Computed properties of La2CoGa (R3m)

This crystal was built from La2CoSi (R3m) by replacing Si by Ga.

How was it computed?
r2SCAN: meta-GGA DFT (our DFT code), gave the structure
HSE06: hybrid DFT (our DFT code), relaxed for itself
PBEsol: plane-wave DFT (our DFT code), relaxed for itself

Computing times, on virtual CPUs of a shared AMD EPYC server
Method | k-points | One run
r2SCAN (our DFT code) | 11×11×11 | 80 s on 1 CPU
PBEsol (our DFT code) | 11×11×11 | 53 s on 1 CPU
r2SCAN+rVV10 (our DFT code) | 11×11×11 | 66 s on 1 CPU
HSE06 (our DFT code) | 9×9×9 | 50 s on 8 CPUs
PBEsol+DMFT (w2dynamics) | 10×10×10 | not given
One run is the wall time to compute the 4-atom cell from scratch, at fixed geometry with those k-points, plus any analysis of its bands, orbitals and charges, which differs between methods. DMFT's k-points and times are for primitive cells, which can have fewer atoms, and one run covers its bands and all the iterations of its loop.

The cell's proportions changed by 44% as it relaxed. The properties listed below are for a state with no moment on Co. HSE06 tends to make a metal's bands too wide and its moments too large, so a GGA is often nearer to measurement. The density of states is a broadened average over interpolated bands, and can be 20% or more from the value at the Fermi level itself. A review of the runs doubts the density of states, as the average over energy may be far from the value at the Fermi level itself, and can even change the other way.

Where are the atoms?
The crystal is trigonal (R3m). Its primitive cell in JSON:
{"lattice_angstrom": [[2.1937, 3.7997, 0.0], [-2.1937, 3.7997, 0.0], [0.0, -2.5331, 5.9485]], "species": ["Ga", "Co", "La", "La"], "fractional": [[0.2492, 0.2492, 0.7477], [0.5884, 0.5884, 0.7652], [0.0104, 0.0104, 0.031], [0.8239, 0.8239, 0.4718]]}

What does the calculation predict?
Formation energy (eV/atom): r2SCAN gives −0.253, HSE06 gives −0.151, PBEsol gives −0.303
Volume per atom (Å³): r2SCAN gives 24.79, HSE06 gives 25.85, PBEsol gives 22.89
Bulk modulus (GPa): PBEsol gives 37
Density of states at E_F (states/eV per atom): r2SCAN gives 0.76, HSE06 gives 0.44, PBEsol gives 0.75
Shear modulus (GPa): PBEsol gives 16

It has no band gap in r2SCAN, and the states at the Fermi level are mainly La d and Co d. It has none in HSE06 either. BEEF-vdW in the program VASP disagrees on the density of states at E_F, giving 1.30 states/eV per atom. Dynamical mean-field theory (PBEsol+DMFT in w2dynamics; U = 7.3 eV and J = 0.88 eV on Co d; no 4f states) describes the paramagnet at 600 K. Such results depend on U and J. The paramagnet is a Fermi liquid. It has a mass enhancement of 1.2 and no large unscreened d moment.

What is known of its stability?
At 0 K, r2SCAN finds no imaginary vibration at the zone centre.